Relaxed structures: HfMoSi

In HfMoSi, every Mo atom was replaced by Nb or W. Each began in the structure of HfMoSi, and the atoms and the lattice relaxed within its symmetry.

HfMoSi (P3m1), relaxed in PBE (GPAW):
{"group": "P3m1", "cell": {"a": 3.34, "c": 5.581}, "sites": [["Hf", "1c", "2/3", "1/3", 0.6803], ["Mo", "1b", "1/3", "2/3", 0.2977], ["Si", "1a", 0, 0, 0.0221]]}

HfNbSi (P3m1), relaxed in PBE (GPAW):
{"group": "P3m1", "cell": {"a": 3.432, "c": 5.645}, "sites": [["Hf", "1c", "2/3", "1/3", 0.6935], ["Nb", "1b", "1/3", "2/3", 0.292], ["Si", "1a", 0, 0, 0.0145]]}

HfNbSi (P3m1), relaxed in r2SCAN (our DFT code):
{"group": "P3m1", "cell": {"a": 3.434, "c": 5.596}, "sites": [["Hf", "1c", "2/3", "1/3", 0.6952], ["Nb", "1b", "1/3", "2/3", 0.2904], ["Si", "1a", 0, 0, 0.0144]]}

HfNbSi (P3m1), relaxed in LDA (SIESTA):
{"group": "P3m1", "cell": {"a": 3.359, "c": 5.543}, "sites": [["Hf", "1c", "2/3", "1/3", 0.6905], ["Nb", "1b", "1/3", "2/3", 0.2967], ["Si", "1a", 0, 0, 0.0129]]}

HfWSi (P3m1), relaxed in PBE (GPAW):
{"group": "P3m1", "cell": {"a": 3.313, "c": 5.686}, "sites": [["Hf", "1c", "2/3", "1/3", 0.6798], ["Si", "1a", 0, 0, 0.0196], ["W", "1b", "1/3", "2/3", 0.3006]]}

HfWSi (P3m1), relaxed in LDA (SIESTA):
{"group": "P3m1", "cell": {"a": 3.248, "c": 5.577}, "sites": [["Hf", "1c", "2/3", "1/3", 0.6777], ["Si", "1a", 0, 0, 0.0184], ["W", "1b", "1/3", "2/3", 0.3039]]}

HfNbSi (P3m1), held on the lattice of HfMoSi, relaxed in PBEsol (our DFT code):
{"group": "P3m1", "cell": {"a": 3.292, "c": 5.538}, "sites": [["Hf", "1c", "2/3", "1/3", 0.6897], ["Nb", "1b", "1/3", "2/3", 0.2977], ["Si", "1a", 0, 0, 0.0126]]}

HfNbSi (P3m1), held on the lattice of HfMoSi, relaxed in PBE (GPAW):
{"group": "P3m1", "cell": {"a": 3.34, "c": 5.581}, "sites": [["Hf", "1c", "2/3", "1/3", 0.6911], ["Nb", "1b", "1/3", "2/3", 0.2955], ["Si", "1a", 0, 0, 0.0135]]}

HfNbSi (P3m1), held on the lattice of HfMoSi, relaxed in r2SCAN (our DFT code):
{"group": "P3m1", "cell": {"a": 3.338, "c": 5.516}, "sites": [["Hf", "1c", "2/3", "1/3", 0.6929], ["Nb", "1b", "1/3", "2/3", 0.2939], ["Si", "1a", 0, 0, 0.0132]]}

HfNbSi (P3m1), held on the lattice of HfMoSi, relaxed in LDA (SIESTA):
{"group": "P3m1", "cell": {"a": 3.269, "c": 5.486}, "sites": [["Hf", "1c", "2/3", "1/3", 0.6885], ["Nb", "1b", "1/3", "2/3", 0.2996], ["Si", "1a", 0, 0, 0.0119]]}
